Relaxed structures: PtSe

Biaxial strain was applied to PtSe in the (0001) plane. Positive strain is tensile. The atoms and the rest of the lattice relaxed, so that the only stress is the imposed one.

PtSe (R3m), relaxed in r2SCAN+SOC:
{"group": "R3m", "cell": {"a": 10.583, "c": 3.575}, "sites": [["Pt", "9b", 0.1756, 0.0878, 0.9945], ["Se", "9b", 0.1063, 0.5531, 0.1813]]}

PtSe (R3m), +1% biaxial strain in the (0001) plane, relaxed in r2SCAN:
{"group": "R3m", "cell": {"a": 10.69, "c": 3.535}, "sites": [["Pt", "9b", 0.1751, 0.0875, 0.9939], ["Se", "9b", 0.1057, 0.5528, 0.1819]]}

PtSe (R3m), +1% biaxial strain in the (0001) plane, relaxed in PBEsol:
{"group": "R3m", "cell": {"a": 10.626, "c": 3.496}, "sites": [["Pt", "9b", 0.1754, 0.0877, 0.9951], ["Se", "9b", 0.1051, 0.5525, 0.1807]]}

PtSe (R3m), +1% biaxial strain in the (0001) plane, relaxed in r2SCAN+SOC:
{"group": "R3m", "cell": {"a": 10.689, "c": 3.539}, "sites": [["Pt", "9b", 0.1748, 0.0874, 0.9941], ["Se", "9b", 0.1056, 0.5528, 0.1818]]}

PtSe (R3m), +2% biaxial strain in the (0001) plane, relaxed in r2SCAN:
{"group": "R3m", "cell": {"a": 10.796, "c": 3.5}, "sites": [["Pt", "9b", 0.1743, 0.0872, 0.9935], ["Se", "9b", 0.1052, 0.5526, 0.1823]]}

PtSe (R3m), +2% biaxial strain in the (0001) plane, relaxed in PBEsol:
{"group": "R3m", "cell": {"a": 10.732, "c": 3.456}, "sites": [["Pt", "9b", 0.1748, 0.0874, 0.9947], ["Se", "9b", 0.1043, 0.5522, 0.1812]]}

PtSe (R3m), +2% biaxial strain in the (0001) plane, relaxed in r2SCAN+SOC:
{"group": "R3m", "cell": {"a": 10.795, "c": 3.503}, "sites": [["Pt", "9b", 0.1741, 0.087, 0.9937], ["Se", "9b", 0.1051, 0.5525, 0.1821]]}

PtSe (R3m), +3% biaxial strain in the (0001) plane, relaxed in r2SCAN:
{"group": "R3m", "cell": {"a": 10.902, "c": 3.464}, "sites": [["Pt", "9b", 0.1735, 0.0868, 0.9933], ["Se", "9b", 0.1048, 0.5524, 0.1826]]}

PtSe (R3m), +3% biaxial strain in the (0001) plane, relaxed in PBEsol:
{"group": "R3m", "cell": {"a": 10.837, "c": 3.416}, "sites": [["Pt", "9b", 0.1741, 0.0871, 0.9943], ["Se", "9b", 0.1037, 0.5518, 0.1815]]}

PtSe (R3m), +3% biaxial strain in the (0001) plane, relaxed in r2SCAN+SOC:
{"group": "R3m", "cell": {"a": 10.9, "c": 3.468}, "sites": [["Pt", "9b", 0.1733, 0.0866, 0.9934], ["Se", "9b", 0.1047, 0.5524, 0.1824]]}

PtSe (R3m), +3% biaxial strain in the (0001) plane, relaxed in HSE06:
{"group": "R3m", "cell": {"a": 10.879, "c": 3.424}, "sites": [["Pt", "9b", 0.1733, 0.0867, 0.9944], ["Se", "9b", 0.1061, 0.553, 0.1814]]}

PtSe (R3m), +3% biaxial strain in the (0001) plane, other dimensions held, relaxed in r2SCAN:
{"group": "R3m", "cell": {"a": 10.902, "c": 3.572}, "sites": [["Pt", "9b", 0.1734, 0.0867, 0.991], ["Se", "9b", 0.1065, 0.5533, 0.1848]]}

PtSe (R3m), +3% biaxial strain in the (0001) plane, other dimensions held, relaxed in PBEsol:
{"group": "R3m", "cell": {"a": 10.837, "c": 3.537}, "sites": [["Pt", "9b", 0.1739, 0.087, 0.992], ["Se", "9b", 0.1059, 0.553, 0.1839]]}

PtSe (R3m), +3% biaxial strain in the (0001) plane, other dimensions held, relaxed in r2SCAN+SOC:
{"group": "R3m", "cell": {"a": 10.9, "c": 3.575}, "sites": [["Pt", "9b", 0.1731, 0.0865, 0.9913], ["Se", "9b", 0.1065, 0.5532, 0.1846]]}
